Relaxed structures: MgZnSiO4

In MgZnSiO4, one Zn atom in 4 was replaced by Li, Al or Cu. All runs used one cell of 28 atoms, in which the atoms and the lattice relaxed.

MgZnSiO4 (Imma), relaxed in PBEsol (VASP):
{"group": "Imma", "cell": {"a": 5.704, "b": 5.785, "c": 8.111}, "sites": [["Mg", "4b", 0, 0, 0.5], ["O", "8h", 0, 0.0158, 0.2447], ["O", "8i", 0.2406, 0.25, 0.007], ["Si", "4e", 0, 0.25, 0.1241], ["Zn", "4d", 0.25, 0.25, 0.75]]}

Li substituting for Zn in MgZnSiO4 (Imma), 1 in 4, spin-polarized, relaxed in PBEsol (VASP):
{"group": "P2/m", "cell": {"a": 5.652, "b": 5.779, "c": 8.101, "beta": 90.77}, "sites": [["Li", "1d", 0.5, 0, 0], ["Mg", "4o", 0.2588, 0.2477, 0.7548], ["O", "2m", 0.0043, 0, 0.2574], ["O", "2m", 0.4872, 0, 0.2578], ["O", "2n", 0.0044, 0.5, 0.2447], ["O", "2n", 0.4873, 0.5, 0.245], ["O", "4o", 0.2476, 0.265, 0.0075], ["O", "4o", 0.2494, 0.235, 0.4952], ["Si", "2m", 0.2508, 0, 0.3726], ["Si", "2n", 0.2436, 0.5, 0.1257], ["Zn", "1a", 0, 0, 0], ["Zn", "1f", 0, 0.5, 0.5], ["Zn", "1h", 0.5, 0.5, 0.5]]}

Al substituting for Zn in MgZnSiO4 (Imma), 1 in 4, relaxed in PBEsol (VASP):
{"group": "P2/m", "cell": {"a": 5.729, "b": 5.792, "c": 8.114, "beta": 90.91}, "sites": [["Al", "1b", 0, 0.5, 0], ["Mg", "4o", 0.2568, 0.249, 0.7458], ["O", "2m", 0.0042, 0, 0.2384], ["O", "2m", 0.4858, 0, 0.2273], ["O", "2n", 0.0085, 0.5, 0.2385], ["O", "2n", 0.4874, 0.5, 0.2559], ["O", "4o", 0.2308, 0.2488, 0.0035], ["O", "4o", 0.2456, 0.2688, 0.4913], ["Si", "2m", 0.2375, 0, 0.1192], ["Si", "2n", 0.2467, 0.5, 0.3694], ["Zn", "1c", 0, 0, 0.5], ["Zn", "1e", 0.5, 0.5, 0], ["Zn", "1g", 0.5, 0, 0.5]]}

Cu substituting for Zn in MgZnSiO4 (Imma), 1 in 4, spin-polarized, relaxed in PBEsol (VASP):
{"group": "P2/m", "cell": {"a": 5.691, "b": 5.807, "c": 8.082, "beta": 90.27}, "sites": [["Cu", "1d", 0.5, 0, 0], ["Mg", "4o", 0.2522, 0.2494, 0.7516], ["O", "2m", 0.0067, 0, 0.2563], ["O", "2m", 0.4878, 0, 0.254], ["O", "2n", 0.0083, 0.5, 0.2444], ["O", "2n", 0.4911, 0.5, 0.2445], ["O", "4o", 0.2496, 0.2673, 0.0064], ["O", "4o", 0.2505, 0.2328, 0.4947], ["Si", "2m", 0.2483, 0, 0.3735], ["Si", "2n", 0.2493, 0.5, 0.1273], ["Zn", "1a", 0, 0, 0], ["Zn", "1f", 0, 0.5, 0.5], ["Zn", "1h", 0.5, 0.5, 0.5]]}
